InB3AsSb3 (Pmm2)

InB3AsSb3 was built from InAl3PSb3 (Pmm2; itself made from AlSb by substitution) by replacing P by As, then replacing Al by B.

Method
The geometry is from r2SCAN (VASP, 520 eV cutoff) under symmetry constraints. Values from PBEsol (VASP) and the machine-learned potential PET-MAD-S 1.6 follow a separate relaxation.

Computing times, on virtual CPUs of a shared Intel Xeon server
Method | k-points | One run
r2SCAN (VASP) | 9×9×3 | not given
r2SCAN (GPAW) | 9×9×3 | 2.4 min on 6 CPUs
PBEsol (VASP) | 9×9×3 | not given
mTASK (VASP) | 9×9×3 | not given
HSE06 (VASP) | 5×5×2 | not given
PET-MAD-S 1.6 | n/a | under 1 s on 1 CPU
One run is the wall time to compute the 8-atom cell from scratch, at fixed geometry with those k-points, plus any analysis of its bands, orbitals and charges, which differs between methods.

An atom moved by 1.1 Å as the cell relaxed, so its bonds may not be those that it was built with. The cell's proportions changed by 44% as it relaxed. A machine-learned potential finds that this structure, once disturbed, distorts and gains at least 34 meV per atom. The density of states is a broadened average over interpolated bands, and can be 20% or more from the value at the Fermi level itself.

Structure
The crystal is orthorhombic, Pmm2 (No. 25), with a = 3.481 Å, b = 3.521 Å, c = 14.266 Å. Its sites are B 1a (0, 0, 0.9271), 1a (0, 0, 0.5707), 1d (1/2, 1/2, 0.7337); As 1c (1/2, 0, 0.6533); In 1d (1/2, 1/2, 0.2794); Sb 1c (1/2, 0, 0.0292), 1b (0, 1/2, 0.4734), 1b (0, 1/2, 0.8331).

Properties
Method | Formation energy (eV/atom) | Volume per atom (Å³) | Density of states at E_F (states/eV per atom)
r2SCAN | 0.298 | 21.86 | 0.22
PBEsol | 0.345 | 21.25 | 0.26
PET-MAD-S 1.6 | 0.276 | 21.32 | n/a

It has no band gap in r2SCAN.

Stability
At 0 K, PET-MAD-S 1.6 finds almost no stiffness against one strain. In r2SCAN it is unstable against its elements.